Crystal record: CdAlGaS4 (P2)

CdAlGaS4 was built from CdGa2Te4 (I-4) by replacing Te by S, then making a 2 + 2 superlattice of Ga and Al (001) planes.

The geometry is from PBE (VASP, 450 eV cutoff) under symmetry constraints. Single-point runs followed with the hybrid HSE06@PBE (GPAW). Values from the machine-learned potential SevenNet-0 follow a separate relaxation.

Computing times, on virtual CPUs of a shared server
Method | k-points | One run
PBE (VASP) | 4×4×2 | not given
HSE06@PBE (GPAW) | 3×3×1 | 1.9 min on 2 CPUs
SevenNet-0 | n/a | under 1 s on 1 CPU
One run is the wall time to compute the 14-atom cell from scratch, at fixed geometry with those k-points, plus any analysis of its bands, orbitals and charges, which differs between methods.

The formation energy's elemental references include the S8 molecule.

data_CdAlGaS4
_symmetry_space_group_name_H-M 'P2'
_symmetry_Int_Tables_number 3
_cell_length_a 5.637
_cell_length_b 10.303
_cell_length_c 5.64
_cell_angle_alpha 90
_cell_angle_beta 90
_cell_angle_gamma 90
loop_
_atom_site_label
_atom_site_fract_x
_atom_site_fract_y
_atom_site_fract_z
Al1 0 0.7497 0.5
Ga1 0.5 0.2502 0
Ga2 0.5 0.9989 0.5
Al2 0 0.5011 0
Cd1 0 0.9986 0
Cd2 0.5 0.5014 0.5
S1 0.2199 0.6346 0.2355
S2 0.2721 0.1351 0.2668
S3 0.264 0.8626 0.7244
S4 0.7673 0.3677 0.2236

Al has 4 S at 2.27 to 2.28 Å; Cd has 4 S at 2.57 Å; Ga has 4 S at 2.31 Å.

At 0 K, SevenNet-0 finds no imaginary vibration in a supercell of 56 atoms.

Band gap (eV): PBE gives 2.40, HSE06@PBE gives 3.40
Formation energy (eV/atom): PBE gives −0.828, SevenNet-0 gives −0.839
Volume per atom (Å³): PBE gives 23.40, SevenNet-0 gives 23.51
Bulk modulus (GPa): SevenNet-0 gives 35
Harmonic-mean electron mass (m_e): PBE gives 0.241

In PBE the gap is nearly direct in this ordered cell; the valence edge is mainly S p.